Relaxed structures: YPd2ZnGa2

In YPd2ZnGa2, every Zn atom was replaced by Al, Cu or Ag. Each began in the structure of YPd2ZnGa2, and the atoms and the lattice relaxed within its symmetry.

YPd2ZnGa2 (P-3m1), relaxed in optB88-vdW (VASP):
{"group": "P-3m1", "cell": {"a": 4.31, "c": 6.636}, "sites": [["Ga", "2d", "1/3", "2/3", 0.7428], ["Pd", "2d", "1/3", "2/3", 0.3402], ["Y", "1a", 0, 0, 0], ["Zn", "1b", 0, 0, 0.5]]}

YPd2ZnGa2 (P-3m1), relaxed in r2SCAN+SOC (our DFT code):
{"group": "P-3m1", "cell": {"a": 4.258, "c": 6.723}, "sites": [["Ga", "2d", "1/3", "2/3", 0.7356], ["Pd", "2d", "1/3", "2/3", 0.346], ["Y", "1a", 0, 0, 0], ["Zn", "1b", 0, 0, 0.5]]}

YPd2ZnGa2 (P-3m1), relaxed in r2SCAN-L (VASP):
{"group": "P-3m1", "cell": {"a": 4.285, "c": 6.679}, "sites": [["Ga", "2d", "1/3", "2/3", 0.7399], ["Pd", "2d", "1/3", "2/3", 0.3443], ["Y", "1a", 0, 0, 0], ["Zn", "1b", 0, 0, 0.5]]}

YPd2AlGa2 (P-3m1), relaxed in PBEsol (our DFT code):
{"group": "P-3m1", "cell": {"a": 4.23, "c": 6.715}, "sites": [["Al", "1b", 0, 0, 0.5], ["Ga", "2d", "1/3", "2/3", 0.7492], ["Pd", "2d", "1/3", "2/3", 0.3574], ["Y", "1a", 0, 0, 0]]}

YPd2AlGa2 (P-3m1), relaxed in optB88-vdW (VASP):
{"group": "P-3m1", "cell": {"a": 4.271, "c": 6.807}, "sites": [["Al", "1b", 0, 0, 0.5], ["Ga", "2d", "1/3", "2/3", 0.7525], ["Pd", "2d", "1/3", "2/3", 0.3568], ["Y", "1a", 0, 0, 0]]}

YPd2AlGa2 (P-3m1), relaxed in r2SCAN+SOC (our DFT code):
{"group": "P-3m1", "cell": {"a": 4.244, "c": 6.824}, "sites": [["Al", "1b", 0, 0, 0.5], ["Ga", "2d", "1/3", "2/3", 0.744], ["Pd", "2d", "1/3", "2/3", 0.358], ["Y", "1a", 0, 0, 0]]}

YPd2AlGa2 (P-3m1), relaxed in r2SCAN-L (VASP):
{"group": "P-3m1", "cell": {"a": 4.257, "c": 6.807}, "sites": [["Al", "1b", 0, 0, 0.5], ["Ga", "2d", "1/3", "2/3", 0.7483], ["Pd", "2d", "1/3", "2/3", 0.3586], ["Y", "1a", 0, 0, 0]]}

YPd2CuGa2 (P-3m1), unstable to distortion according to a learned potential, relaxed in PBEsol (our DFT code):
{"group": "P-3m1", "cell": {"a": 4.299, "c": 6.241}, "sites": [["Cu", "1b", 0, 0, 0.5], ["Ga", "2d", "1/3", "2/3", 0.7048], ["Pd", "2d", "1/3", "2/3", 0.2957], ["Y", "1a", 0, 0, 0]]}

YPd2CuGa2 (P-3m1), unstable to distortion according to a learned potential, relaxed in optB88-vdW (VASP):
{"group": "P-3m1", "cell": {"a": 4.363, "c": 6.29}, "sites": [["Cu", "1b", 0, 0, 0.5], ["Ga", "2d", "1/3", "2/3", 0.7074], ["Pd", "2d", "1/3", "2/3", 0.2928], ["Y", "1a", 0, 0, 0]]}

YPd2CuGa2 (P-3m1), unstable to distortion according to a learned potential, relaxed in r2SCAN+SOC (our DFT code):
{"group": "P-3m1", "cell": {"a": 4.298, "c": 6.42}, "sites": [["Cu", "1b", 0, 0, 0.5], ["Ga", "2d", "1/3", "2/3", 0.7043], ["Pd", "2d", "1/3", "2/3", 0.3038], ["Y", "1a", 0, 0, 0]]}

YPd2CuGa2 (P-3m1), unstable to distortion according to a learned potential, relaxed in r2SCAN-L (VASP):
{"group": "P-3m1", "cell": {"a": 4.342, "c": 6.323}, "sites": [["Cu", "1b", 0, 0, 0.5], ["Ga", "2d", "1/3", "2/3", 0.7062], ["Pd", "2d", "1/3", "2/3", 0.2974], ["Y", "1a", 0, 0, 0]]}

YPd2AgGa2 (P-3m1), unstable to distortion according to a learned potential, relaxed in PBEsol (our DFT code):
{"group": "P-3m1", "cell": {"a": 4.375, "c": 6.303}, "sites": [["Ag", "1b", 0, 0, 0.5], ["Ga", "2d", "1/3", "2/3", 0.7109], ["Pd", "2d", "1/3", "2/3", 0.2867], ["Y", "1a", 0, 0, 0]]}

YPd2AgGa2 (P-3m1), unstable to distortion according to a learned potential, relaxed in optB88-vdW (VASP):
{"group": "P-3m1", "cell": {"a": 4.436, "c": 6.369}, "sites": [["Ag", "1b", 0, 0, 0.5], ["Ga", "2d", "1/3", "2/3", 0.7145], ["Pd", "2d", "1/3", "2/3", 0.2822], ["Y", "1a", 0, 0, 0]]}

YPd2AgGa2 (P-3m1), unstable to distortion according to a learned potential, relaxed in r2SCAN+SOC (our DFT code):
{"group": "P-3m1", "cell": {"a": 4.389, "c": 6.436}, "sites": [["Ag", "1b", 0, 0, 0.5], ["Ga", "2d", "1/3", "2/3", 0.7094], ["Pd", "2d", "1/3", "2/3", 0.29], ["Y", "1a", 0, 0, 0]]}

YPd2AgGa2 (P-3m1), unstable to distortion according to a learned potential, relaxed in r2SCAN-L (VASP):
{"group": "P-3m1", "cell": {"a": 4.422, "c": 6.401}, "sites": [["Ag", "1b", 0, 0, 0.5], ["Ga", "2d", "1/3", "2/3", 0.7138], ["Pd", "2d", "1/3", "2/3", 0.2872], ["Y", "1a", 0, 0, 0]]}

YPd2AlGa2 (P-3m1), held on the lattice of YPd2ZnGa2, relaxed in r2SCAN (our DFT code):
{"group": "P-3m1", "cell": {"a": 4.261, "c": 6.714}, "sites": [["Al", "1b", 0, 0, 0.5], ["Ga", "2d", "1/3", "2/3", 0.7438], ["Pd", "2d", "1/3", "2/3", 0.353], ["Y", "1a", 0, 0, 0]]}

YPd2AlGa2 (P-3m1), held on the lattice of YPd2ZnGa2, relaxed in PBEsol (our DFT code):
{"group": "P-3m1", "cell": {"a": 4.251, "c": 6.565}, "sites": [["Al", "1b", 0, 0, 0.5], ["Ga", "2d", "1/3", "2/3", 0.751], ["Pd", "2d", "1/3", "2/3", 0.3536], ["Y", "1a", 0, 0, 0]]}

YPd2AlGa2 (P-3m1), held on the lattice of YPd2ZnGa2, relaxed in optB88-vdW (VASP):
{"group": "P-3m1", "cell": {"a": 4.31, "c": 6.635}, "sites": [["Al", "1b", 0, 0, 0.5], ["Ga", "2d", "1/3", "2/3", 0.753], ["Pd", "2d", "1/3", "2/3", 0.3515], ["Y", "1a", 0, 0, 0]]}

YPd2AlGa2 (P-3m1), held on the lattice of YPd2ZnGa2, relaxed in r2SCAN+SOC (our DFT code):
{"group": "P-3m1", "cell": {"a": 4.258, "c": 6.722}, "sites": [["Al", "1b", 0, 0, 0.5], ["Ga", "2d", "1/3", "2/3", 0.7443], ["Pd", "2d", "1/3", "2/3", 0.3543], ["Y", "1a", 0, 0, 0]]}

YPd2AlGa2 (P-3m1), held on the lattice of YPd2ZnGa2, relaxed in r2SCAN-L (VASP):
{"group": "P-3m1", "cell": {"a": 4.286, "c": 6.677}, "sites": [["Al", "1b", 0, 0, 0.5], ["Ga", "2d", "1/3", "2/3", 0.7484], ["Pd", "2d", "1/3", "2/3", 0.3538], ["Y", "1a", 0, 0, 0]]}
